Crystal record: Hf3SSe5 (P3m1)

The starting structure is that of HfSe2 (P-3m1), with 1/6 of the Se replaced by S in one ordered arrangement.

Method
We optimised the atoms and lattice with plane-wave PBE+D3(BJ) in VASP, keeping the symmetry. We then ran G0W0@PBE (VASP) on the result. For comparison we relaxed it with the machine-learned potential PET-OMAD-S+D3(BJ).

Computing times, on virtual CPUs of a shared server
Method | k-points | One run
PBE+D3(BJ) (VASP) | 8×8×2 | 78 s on 1 CPU
r2SCAN+rVV10 (VASP) | 8×8×2 | 3.3 min on 4 CPUs
PBE0 (VASP) | 4×4×1 | 4.8 min on 1 CPU
G0W0@PBE (VASP) | 4×4×1 | 13 min on 16 CPUs
PET-OMAD-S+D3(BJ) | n/a | under 1 s on 1 CPU
One run is the wall time to compute the 9-atom cell from scratch, at fixed geometry with those k-points, plus any analysis of its bands, orbitals and charges, which differs between methods.

The G0W0@PBE gap is rough, as its k-mesh is coarse. The formation energy's elemental references include the S8 molecule.

Structure
The crystal is trigonal, P3m1 (No. 156), with a = 3.696 Å, c = 18.080 Å. Its sites are S 1a (0, 0, 0.9174); Se 1a (0, 0, 0.2444), 1c (2/3, 1/3, 0.0833), 1a (0, 0, 0.5813), 1c (2/3, 1/3, 0.4205), 1c (2/3, 1/3, 0.7574); Hf 1b (1/3, 2/3, 0.9939), 1b (1/3, 2/3, 0.3325), 1b (1/3, 2/3, 0.6694).

Properties
Property | PBE+D3(BJ) | G0W0@PBE | PET-OMAD-S+D3(BJ)
Band gap (eV) | 0.28 | 0.92 | n/a
Formation energy (eV/atom) | −1.395 | n/a | −1.371
Volume per atom (Å³) | 23.76 | n/a | 22.11
Bulk modulus (GPa) | 38 | n/a | 44
Shear modulus (GPa) | 27 | n/a | 33

The hybrid PBE0 in the program VASP disagrees on the band gap, giving 1.63 eV.

Stability
At 0 K, PBE+D3(BJ) finds a vibration that is very soft or unstable, though PBE+D3(BJ) in the program GPAW finds no imaginary vibration at the zone centre.